Relaxed structures: Co2Cu

In Co2Cu, every Cu atom was replaced by Pd or Ag. Each began in the structure of Co2Cu, and the atoms and the lattice relaxed within its symmetry.

Co2Cu (P4/mmm), spin-polarized, unstable to distortion according to a learned potential, relaxed in TPSS (VASP):
{"group": "P4/mmm", "cell": {"a": 3.93, "c": 2.571}, "sites": [["Co", "2e", 0, 0.5, 0.5], ["Cu", "1a", 0, 0, 0]]}

Co2Pd (P4/mmm), spin-polarized, unstable to distortion according to a learned potential, relaxed in PBEsol (VASP):
{"group": "P4/mmm", "cell": {"a": 4.217, "c": 2.576}, "sites": [["Co", "2e", 0, 0.5, 0.5], ["Pd", "1a", 0, 0, 0]]}

Co2Pd (P4/mmm), spin-polarized, unstable to distortion according to a learned potential, relaxed in TPSS (VASP):
{"group": "P4/mmm", "cell": {"a": 4.29, "c": 2.604}, "sites": [["Co", "2e", 0, 0.5, 0.5], ["Pd", "1a", 0, 0, 0]]}

Co2Pd (P4/mmm), held on the lattice of Co2Cu, spin-polarized, relaxed in PBEsol (VASP):
{"group": "P4/mmm", "cell": {"a": 3.965, "c": 2.485}, "sites": [["Co", "2e", 0, 0.5, 0.5], ["Pd", "1a", 0, 0, 0]]}

Co2Pd (P4/mmm), held on the lattice of Co2Cu, spin-polarized, relaxed in TPSS (VASP):
{"group": "P4/mmm", "cell": {"a": 3.93, "c": 2.571}, "sites": [["Co", "2e", 0, 0.5, 0.5], ["Pd", "1a", 0, 0, 0]]}
